Relaxed structures: WMoSe4

In WMoSe4, one Se atom in 16 (next to 3 W) was replaced by P, Sb or Bi. All runs used one cell of 24 atoms, in which the atoms and the lattice relaxed.

P substituting for Se (next to 3 W) in WMoSe4 (P-6m2), 1 in 16, relaxed in PBE+D3(BJ) (GPAW):
{"group": "P3m1", "cell": {"a": 6.562, "c": 12.541}, "sites": [["Mo", "1a", 0, 0, 0.998], ["Mo", "3d", 0.0005, 0.5003, 0.9967], ["P", "1a", 0, 0, 0.6264], ["Se", "1a", 0, 0, 0.3673], ["Se", "1c", "2/3", "1/3", 0.1301], ["Se", "1c", "2/3", "1/3", 0.8645], ["Se", "3d", 0.0011, 0.5005, 0.637], ["Se", "3d", 0.1653, 0.3306, 0.8639], ["Se", "3d", 0.1671, 0.3342, 0.1306], ["Se", "3d", 0.5007, 0.0013, 0.3703], ["W", "1c", "2/3", "1/3", 0.5043], ["W", "3d", 0.1643, 0.3285, 0.5045]]}

Sb substituting for Se (next to 3 W) in WMoSe4 (P-6m2), 1 in 16, relaxed in PBE+D3(BJ) (GPAW):
{"group": "P3m1", "cell": {"a": 6.563, "c": 12.8}, "sites": [["Mo", "1a", 0, 0, 0.0003], ["Mo", "3d", 0.5003, 0.0007, 0.0013], ["Sb", "1a", 0, 0, 0.6542], ["Se", "1a", 0, 0, 0.3654], ["Se", "1c", "2/3", "1/3", 0.1321], ["Se", "1c", "2/3", "1/3", 0.8699], ["Se", "3d", 0.1664, 0.3328, 0.1316], ["Se", "3d", 0.1674, 0.3347, 0.8704], ["Se", "3d", 0.5001, 0.0003, 0.3654], ["Se", "3d", 0.5002, 0.0004, 0.6285], ["W", "1c", "2/3", "1/3", 0.4975], ["W", "3d", 0.1655, 0.3311, 0.4964]]}

Bi substituting for Se (next to 3 W) in WMoSe4 (P-6m2), 1 in 16, spin-polarized, relaxed in PBE+D3(BJ) (GPAW):
{"group": "P3m1", "cell": {"a": 6.56, "c": 12.995}, "sites": [["Bi", "1a", 0, 0, 0.6601], ["Mo", "1a", 0, 0, 0.0026], ["Mo", "3d", 0.5005, 0.001, 0.0038], ["Se", "1a", 0, 0, 0.3634], ["Se", "1c", "2/3", "1/3", 0.1327], ["Se", "1c", "2/3", "1/3", 0.8739], ["Se", "3d", 0.0004, 0.5002, 0.3642], ["Se", "3d", 0.1663, 0.3326, 0.1321], ["Se", "3d", 0.168, 0.3359, 0.875], ["Se", "3d", 0.5005, 0.001, 0.6232], ["W", "1c", "2/3", "1/3", 0.4942], ["W", "3d", 0.1647, 0.3294, 0.4928]]}
